Relaxed structures: Sb2As2Se3Te3

In Sb2As2Se3Te3, every As atom was replaced by Sc, Ga or In. Each began in the structure of Sb2As2Se3Te3, and the atoms and the lattice relaxed within its symmetry.

Sb2As2Se3Te3 (R3m), relaxed in r2SCAN+D3(BJ) (VASP):
{"group": "R3m", "cell": {"a": 4.03, "c": 58.718}, "sites": [["As", "3a", 0, 0, 0.1995], ["As", "3a", 0, 0, 0.6951], ["Sb", "3a", 0, 0, 0.3024], ["Sb", "3a", 0, 0, 0.8066], ["Se", "3a", 0, 0, 0.0005], ["Se", "3a", 0, 0, 0.5047], ["Se", "3a", 0, 0, 0.8886], ["Te", "3a", 0, 0, 0.109], ["Te", "3a", 0, 0, 0.3886], ["Te", "3a", 0, 0, 0.605]]}

Sb2Sc2Se3Te3 (R3m), relaxed in rev-vdW-DF2 (VASP):
{"group": "R3m", "cell": {"a": 4.055, "c": 58.626}, "sites": [["Sb", "3a", 0, 0, 0.1959], ["Sb", "3a", 0, 0, 0.6993], ["Sc", "3a", 0, 0, 0.3041], ["Sc", "3a", 0, 0, 0.8002], ["Se", "3a", 0, 0, 0.1109], ["Se", "3a", 0, 0, 0.494], ["Se", "3a", 0, 0, 0.9971], ["Te", "3a", 0, 0, 0.3964], ["Te", "3a", 0, 0, 0.6091], ["Te", "3a", 0, 0, 0.893]]}

Sb2Sc2Se3Te3 (R3m), relaxed in r2SCAN+D3(BJ) (VASP):
{"group": "R3m", "cell": {"a": 4.049, "c": 58.857}, "sites": [["Sb", "3a", 0, 0, 0.1955], ["Sb", "3a", 0, 0, 0.6991], ["Sc", "3a", 0, 0, 0.3043], ["Sc", "3a", 0, 0, 0.8004], ["Se", "3a", 0, 0, 0.1116], ["Se", "3a", 0, 0, 0.4943], ["Se", "3a", 0, 0, 0.9976], ["Te", "3a", 0, 0, 0.3954], ["Te", "3a", 0, 0, 0.6098], ["Te", "3a", 0, 0, 0.892]]}

Sb2Ga2Se3Te3 (R3m), unstable to distortion according to a learned potential, relaxed in r2SCAN+D3(BJ) (VASP):
{"group": "R3m", "cell": {"a": 3.996, "c": 58.442}, "sites": [["Ga", "3a", 0, 0, 0.3038], ["Ga", "3a", 0, 0, 0.8], ["Sb", "3a", 0, 0, 0.1934], ["Sb", "3a", 0, 0, 0.6973], ["Se", "3a", 0, 0, 0.1134], ["Se", "3a", 0, 0, 0.4947], ["Se", "3a", 0, 0, 0.9985], ["Te", "3a", 0, 0, 0.3948], ["Te", "3a", 0, 0, 0.6132], ["Te", "3a", 0, 0, 0.8909]]}

Sb2In2Se3Te3 (R3m), relaxed in rev-vdW-DF2 (VASP):
{"group": "R3m", "cell": {"a": 4.163, "c": 58.051}, "sites": [["In", "3a", 0, 0, 0.3036], ["In", "3a", 0, 0, 0.7997], ["Sb", "3a", 0, 0, 0.1948], ["Sb", "3a", 0, 0, 0.6988], ["Se", "3a", 0, 0, 0.1102], ["Se", "3a", 0, 0, 0.496], ["Se", "3a", 0, 0, 0.9999], ["Te", "3a", 0, 0, 0.3958], ["Te", "3a", 0, 0, 0.6095], ["Te", "3a", 0, 0, 0.8918]]}

Sb2In2Se3Te3 (R3m), relaxed in r2SCAN+D3(BJ) (VASP):
{"group": "R3m", "cell": {"a": 4.127, "c": 58.92}, "sites": [["In", "3a", 0, 0, 0.1998], ["In", "3a", 0, 0, 0.6959], ["Sb", "3a", 0, 0, 0.3018], ["Sb", "3a", 0, 0, 0.8058], ["Se", "3a", 0, 0, 0.0001], ["Se", "3a", 0, 0, 0.504], ["Se", "3a", 0, 0, 0.8884], ["Te", "3a", 0, 0, 0.1096], ["Te", "3a", 0, 0, 0.3891], ["Te", "3a", 0, 0, 0.6057]]}

Sb2In2Se3Te3 (R3m), held on the lattice of Sb2As2Se3Te3, relaxed in rev-vdW-DF2 (VASP):
{"group": "R3m", "cell": {"a": 4.064, "c": 57.895}, "sites": [["In", "3a", 0, 0, 0.3034], ["In", "3a", 0, 0, 0.7995], ["Sb", "3a", 0, 0, 0.1953], ["Sb", "3a", 0, 0, 0.6992], ["Se", "3a", 0, 0, 0.1091], ["Se", "3a", 0, 0, 0.4958], ["Se", "3a", 0, 0, 0.9995], ["Te", "3a", 0, 0, 0.3968], ["Te", "3a", 0, 0, 0.6084], ["Te", "3a", 0, 0, 0.893]]}

Sb2In2Se3Te3 (R3m), held on the lattice of Sb2As2Se3Te3, relaxed in r2SCAN+D3(BJ) (VASP):
{"group": "R3m", "cell": {"a": 4.028, "c": 58.747}, "sites": [["In", "3a", 0, 0, 0.2], ["In", "3a", 0, 0, 0.6962], ["Sb", "3a", 0, 0, 0.3014], ["Sb", "3a", 0, 0, 0.8051], ["Se", "3a", 0, 0, 0.0005], ["Se", "3a", 0, 0, 0.5041], ["Se", "3a", 0, 0, 0.8894], ["Te", "3a", 0, 0, 0.1083], ["Te", "3a", 0, 0, 0.3903], ["Te", "3a", 0, 0, 0.6046]]}
